Relaxed structures: Cd3ZnS3Se

In Cd3ZnS3Se, every Cd atom was replaced by Be, Mg, Hg or Pb. Each began in the structure of Cd3ZnS3Se, and the atoms and the lattice relaxed within its symmetry.

Cd3ZnS3Se (P3m1), relaxed in LDA (CP2K):
{"group": "P3m1", "cell": {"a": 4.038, "c": 13.397}, "sites": [["Cd", "1a", 0, 0, 0.2448], ["Cd", "1c", "2/3", "1/3", 0.519], ["Cd", "1c", "2/3", "1/3", 0.9909], ["S", "1a", 0, 0, 0.9243], ["S", "1c", "2/3", "1/3", 0.1778], ["S", "1c", "2/3", "1/3", 0.706], ["Se", "1a", 0, 0, 0.4387], ["Zn", "1a", 0, 0, 0.7525]]}

Be3ZnS3Se (P3m1), relaxed in PBEsol (our DFT code):
{"group": "P3m1", "cell": {"a": 3.555, "c": 11.759}, "sites": [["Be", "1a", 0, 0, 0.2428], ["Be", "1c", "2/3", "1/3", 0.0082], ["Be", "1c", "2/3", "1/3", 0.4992], ["S", "1a", 0, 0, 0.9519], ["S", "1c", "2/3", "1/3", 0.1872], ["S", "1c", "2/3", "1/3", 0.6762], ["Se", "1a", 0, 0, 0.4323], ["Zn", "1a", 0, 0, 0.7562]]}

Mg3ZnS3Se (P3m1), relaxed in r2SCAN (our DFT code):
{"group": "P3m1", "cell": {"a": 4.011, "c": 13.061}, "sites": [["Mg", "1a", 0, 0, 0.2411], ["Mg", "1c", "2/3", "1/3", 0.5129], ["Mg", "1c", "2/3", "1/3", 0.9925], ["S", "1a", 0, 0, 0.9334], ["S", "1c", "2/3", "1/3", 0.1803], ["S", "1c", "2/3", "1/3", 0.7012], ["Se", "1a", 0, 0, 0.4382], ["Zn", "1a", 0, 0, 0.7545]]}

Mg3ZnS3Se (P3m1), relaxed in PBEsol (our DFT code):
{"group": "P3m1", "cell": {"a": 3.997, "c": 13.031}, "sites": [["Mg", "1a", 0, 0, 0.2408], ["Mg", "1c", "2/3", "1/3", 0.5139], ["Mg", "1c", "2/3", "1/3", 0.9919], ["S", "1a", 0, 0, 0.9326], ["S", "1c", "2/3", "1/3", 0.1798], ["S", "1c", "2/3", "1/3", 0.7025], ["Se", "1a", 0, 0, 0.438], ["Zn", "1a", 0, 0, 0.7544]]}

Hg3ZnS3Se (P3m1), relaxed in PBEsol (our DFT code):
{"group": "P3m1", "cell": {"a": 4.088, "c": 13.582}, "sites": [["Hg", "1a", 0, 0, 0.2443], ["Hg", "1c", "2/3", "1/3", 0.5217], ["Hg", "1c", "2/3", "1/3", 0.991], ["S", "1a", 0, 0, 0.9233], ["S", "1c", "2/3", "1/3", 0.1766], ["S", "1c", "2/3", "1/3", 0.7066], ["Se", "1a", 0, 0, 0.4379], ["Zn", "1a", 0, 0, 0.7527]]}

Pb3ZnS3Se (P3m1), unstable to distortion according to a learned potential, relaxed in PBEsol (our DFT code):
{"group": "P3m1", "cell": {"a": 3.96, "c": 17.43}, "sites": [["Pb", "1a", 0, 0, 0.2506], ["Pb", "1c", "2/3", "1/3", 0.5345], ["Pb", "1c", "2/3", "1/3", 0.9804], ["S", "1a", 0, 0, 0.8976], ["S", "1c", "2/3", "1/3", 0.1675], ["S", "1c", "2/3", "1/3", 0.7262], ["Se", "1a", 0, 0, 0.4412], ["Zn", "1a", 0, 0, 0.7562]]}

Pb3ZnS3Se (P3m1), unstable to distortion according to a learned potential, relaxed in LDA (CP2K):
{"group": "P3m1", "cell": {"a": 3.872, "c": 17.461}, "sites": [["Pb", "1a", 0, 0, 0.2503], ["Pb", "1c", "2/3", "1/3", 0.5343], ["Pb", "1c", "2/3", "1/3", 0.9799], ["S", "1a", 0, 0, 0.8969], ["S", "1c", "2/3", "1/3", 0.1673], ["S", "1c", "2/3", "1/3", 0.7265], ["Se", "1a", 0, 0, 0.4422], ["Zn", "1a", 0, 0, 0.7566]]}

Hg3ZnS3Se (P3m1), held on the lattice of Cd3ZnS3Se, relaxed in r2SCAN (our DFT code):
{"group": "P3m1", "cell": {"a": 4.103, "c": 13.562}, "sites": [["Hg", "1a", 0, 0, 0.2444], ["Hg", "1c", "2/3", "1/3", 0.5216], ["Hg", "1c", "2/3", "1/3", 0.9908], ["S", "1a", 0, 0, 0.9229], ["S", "1c", "2/3", "1/3", 0.1767], ["S", "1c", "2/3", "1/3", 0.7071], ["Se", "1a", 0, 0, 0.4381], ["Zn", "1a", 0, 0, 0.7523]]}

Hg3ZnS3Se (P3m1), held on the lattice of Cd3ZnS3Se, relaxed in PBEsol (our DFT code):
{"group": "P3m1", "cell": {"a": 4.068, "c": 13.448}, "sites": [["Hg", "1a", 0, 0, 0.244], ["Hg", "1c", "2/3", "1/3", 0.5218], ["Hg", "1c", "2/3", "1/3", 0.9906], ["S", "1a", 0, 0, 0.9234], ["S", "1c", "2/3", "1/3", 0.1768], ["S", "1c", "2/3", "1/3", 0.7073], ["Se", "1a", 0, 0, 0.438], ["Zn", "1a", 0, 0, 0.752]]}
